Relaxed structures: HfNb4C5

Biaxial strain was applied to HfNb4C5 in the (0001) plane. Positive strain is tensile. Indices refer to the conventional cell of the ordered crystal (R-3m). On the cubic axes of the simpler crystal in which Nb and Hf aren't told apart, (0001) is of the type {111}. The atoms and the rest of the lattice relaxed, so that the only stress is the imposed one.

HfNb4C5 (R-3m), relaxed in PBE (VASP):
{"group": "R-3m", "cell": {"a": 3.193, "c": 39.047}, "sites": [["C", "3b", 0, 0, 0.5], ["C", "6c", 0, 0, 0.1009], ["C", "6c", 0, 0, 0.2985], ["Hf", "3a", 0, 0, 0], ["Nb", "6c", 0, 0, 0.2002], ["Nb", "6c", 0, 0, 0.4017]]}

HfNb4C5 (R-3m), relaxed in r2SCAN+rVV10 (VASP):
{"group": "R-3m", "cell": {"a": 3.186, "c": 38.945}, "sites": [["C", "3b", 0, 0, 0.5], ["C", "6c", 0, 0, 0.1009], ["C", "6c", 0, 0, 0.2987], ["Hf", "3a", 0, 0, 0], ["Nb", "6c", 0, 0, 0.2003], ["Nb", "6c", 0, 0, 0.4017]]}

HfNb4C5 (R-3m), -1.2% biaxial strain in the (0001) plane, relaxed in PBE (VASP):
{"group": "R-3m", "cell": {"a": 3.155, "c": 39.358}, "sites": [["C", "3b", 0, 0, 0.5], ["C", "6c", 0, 0, 0.1009], ["C", "6c", 0, 0, 0.2985], ["Hf", "3a", 0, 0, 0], ["Nb", "6c", 0, 0, 0.2001], ["Nb", "6c", 0, 0, 0.4016]]}

HfNb4C5 (R-3m), -1.2% biaxial strain in the (0001) plane, relaxed in r2SCAN+rVV10 (VASP):
{"group": "R-3m", "cell": {"a": 3.148, "c": 39.246}, "sites": [["C", "3b", 0, 0, 0.5], ["C", "6c", 0, 0, 0.1008], ["C", "6c", 0, 0, 0.2987], ["Hf", "3a", 0, 0, 0], ["Nb", "6c", 0, 0, 0.2002], ["Nb", "6c", 0, 0, 0.4016]]}

HfNb4C5 (R-3m), +1.2% biaxial strain in the (0001) plane, relaxed in PBE (VASP):
{"group": "R-3m", "cell": {"a": 3.232, "c": 38.75}, "sites": [["C", "3b", 0, 0, 0.5], ["C", "6c", 0, 0, 0.101], ["C", "6c", 0, 0, 0.2985], ["Hf", "3a", 0, 0, 0], ["Nb", "6c", 0, 0, 0.2003], ["Nb", "6c", 0, 0, 0.4018]]}

HfNb4C5 (R-3m), +1.2% biaxial strain in the (0001) plane, relaxed in r2SCAN+rVV10 (VASP):
{"group": "R-3m", "cell": {"a": 3.224, "c": 38.658}, "sites": [["C", "3b", 0, 0, 0.5], ["C", "6c", 0, 0, 0.1009], ["C", "6c", 0, 0, 0.2987], ["Hf", "3a", 0, 0, 0], ["Nb", "6c", 0, 0, 0.2004], ["Nb", "6c", 0, 0, 0.4018]]}

HfNb4C5 (R-3m), +2.4% biaxial strain in the (0001) plane, relaxed in PBE (VASP):
{"group": "R-3m", "cell": {"a": 3.27, "c": 38.47}, "sites": [["C", "3b", 0, 0, 0.5], ["C", "6c", 0, 0, 0.101], ["C", "6c", 0, 0, 0.2986], ["Hf", "3a", 0, 0, 0], ["Nb", "6c", 0, 0, 0.2003], ["Nb", "6c", 0, 0, 0.4019]]}

HfNb4C5 (R-3m), +2.4% biaxial strain in the (0001) plane, relaxed in r2SCAN+rVV10 (VASP):
{"group": "R-3m", "cell": {"a": 3.263, "c": 38.385}, "sites": [["C", "3b", 0, 0, 0.5], ["C", "6c", 0, 0, 0.101], ["C", "6c", 0, 0, 0.2988], ["Hf", "3a", 0, 0, 0], ["Nb", "6c", 0, 0, 0.2004], ["Nb", "6c", 0, 0, 0.4019]]}

HfNb4C5 (R-3m), +2.4% biaxial strain in the (0001) plane, other dimensions held, relaxed in PBE (VASP):
{"group": "R-3m", "cell": {"a": 3.27, "c": 39.048}, "sites": [["C", "3b", 0, 0, 0.5], ["C", "6c", 0, 0, 0.101], ["C", "6c", 0, 0, 0.2986], ["Hf", "3a", 0, 0, 0], ["Nb", "6c", 0, 0, 0.2004], ["Nb", "6c", 0, 0, 0.402]]}

HfNb4C5 (R-3m), +2.4% biaxial strain in the (0001) plane, other dimensions held, relaxed in r2SCAN+rVV10 (VASP):
{"group": "R-3m", "cell": {"a": 3.263, "c": 38.945}, "sites": [["C", "3b", 0, 0, 0.5], ["C", "6c", 0, 0, 0.101], ["C", "6c", 0, 0, 0.2987], ["Hf", "3a", 0, 0, 0], ["Nb", "6c", 0, 0, 0.2005], ["Nb", "6c", 0, 0, 0.4019]]}
